Computed properties of RuNi7Si4 (C2/m)

The starting structure is that of Ni2Si (P6_3/mmc), with 1/8 of the Ni replaced by Ru in one ordered arrangement.

PBEsol: plane-wave DFT (VASP), gave the structure
PET-OMat-S: machine-learned potential, relaxed for itself

Computing times, on virtual CPUs of a shared server
Method | k-points | One run
PBEsol (VASP) | 9×9×9 | 3.4 min on 8 CPUs
PET-OMat-S | n/a | under 1 s on 1 CPU
One run is the wall time to compute the 12-atom cell from scratch, at fixed geometry with those k-points, plus any analysis of its bands, orbitals and charges, which differs between methods.

The density of states is a broadened average over interpolated bands, and can be 20% or more from the value at the Fermi level itself. The properties listed below are for a state with no moment on Ni.

The crystal is monoclinic, C2/m (No. 12), with a = 11.868 Å, b = 3.755 Å, c = 6.920 Å, β = 121.5°. Its sites are Si 4i (0.6262, 0, 0.281), 4i (0.1113, 0, 0.772); Ni 4i (0.1189, 0, 0.452), 4i (0.2580, 0, 0.283), 4i (0.3384, 0, 0.013), 2d (0, 1/2, 1/2); Ru 2a (0, 0, 0).

At 0 K, PET-OMat-S finds a vibration that is very soft or unstable.

Property | PBEsol | PET-OMat-S
Formation energy (eV/atom) | −0.585 | −0.496
Volume per atom (Å³) | 10.95 | 11.29
Bulk modulus (GPa) | n/a | 206
Density of states within 0.4 eV of E_F (states/eV per atom) | 0.46 | n/a

It has no band gap in PBEsol, and the states at the Fermi level are mainly Ni d.